Relaxed structures: BaLu2O4

In BaLu2O4, a fraction x of the Ba atoms was replaced by Pb. Every composition used one cell of 14 atoms with 2 of these sites, and the atoms and the lattice relaxed.

BaLu2O4 (Cmcm), relaxed in r2SCAN+rVV10:
{"group": "Cmcm", "cell": {"a": 3.347, "b": 11.029, "c": 11.247}, "sites": [["Ba", "4c", 0, 0.1129, 0.75], ["Lu", "8f", 0, 0.3657, 0.5701], ["O", "4a", 0, 0, 0], ["O", "4c", 0, 0.4331, 0.75], ["O", "8f", 0, 0.2605, 0.1013]]}

BaPbLu4O8 (Amm2), relaxed in PBEsol:
{"group": "Amm2", "cell": {"a": 11.15, "b": 3.325, "c": 10.943}, "sites": [["Ba", "2a", 0, 0, 0.8862], ["Lu", "4c", 0.1817, 0, 0.6325], ["Lu", "4c", 0.3222, 0, 0.3637], ["O", "2a", 0, 0, 0.5663], ["O", "2b", 0.5, 0, 0.4491], ["O", "4c", 0.15, 0, 0.2605], ["O", "4c", 0.2493, 0, 0.9985], ["O", "4c", 0.3543, 0, 0.7405], ["Pb", "2b", 0.5, 0, 0.1071]]}

BaPbLu4O8 (Amm2), relaxed in r2SCAN+rVV10:
{"group": "Amm2", "cell": {"a": 11.174, "b": 3.332, "c": 10.951}, "sites": [["Ba", "2a", 0, 0, 0.8857], ["Lu", "4c", 0.1821, 0, 0.6325], ["Lu", "4c", 0.3227, 0, 0.3636], ["O", "2a", 0, 0, 0.5679], ["O", "2b", 0.5, 0, 0.4492], ["O", "4c", 0.1508, 0, 0.2605], ["O", "4c", 0.2499, 0, 0.9984], ["O", "4c", 0.3546, 0, 0.74], ["Pb", "2b", 0.5, 0, 0.1071]]}

PbLu2O4 (Cmcm), relaxed in PBEsol:
{"group": "Cmcm", "cell": {"a": 3.311, "b": 10.875, "c": 11.099}, "sites": [["Lu", "8f", 0, 0.3656, 0.5704], ["O", "4a", 0, 0, 0], ["O", "4c", 0, 0.4483, 0.75], ["O", "8f", 0, 0.2597, 0.1025], ["Pb", "4c", 0, 0.1082, 0.75]]}

PbLu2O4 (Cmcm), relaxed in r2SCAN:
{"group": "Cmcm", "cell": {"a": 3.328, "b": 10.922, "c": 11.159}, "sites": [["Lu", "8f", 0, 0.3652, 0.5704], ["O", "4a", 0, 0, 0], ["O", "4c", 0, 0.4486, 0.75], ["O", "8f", 0, 0.2596, 0.102], ["Pb", "4c", 0, 0.1071, 0.75]]}

PbLu2O4 (Cmcm), relaxed in r2SCAN+rVV10:
{"group": "Cmcm", "cell": {"a": 3.316, "b": 10.878, "c": 11.106}, "sites": [["Lu", "8f", 0, 0.3655, 0.5706], ["O", "4a", 0, 0, 0], ["O", "4c", 0, 0.4485, 0.75], ["O", "8f", 0, 0.2601, 0.1026], ["Pb", "4c", 0, 0.1084, 0.75]]}
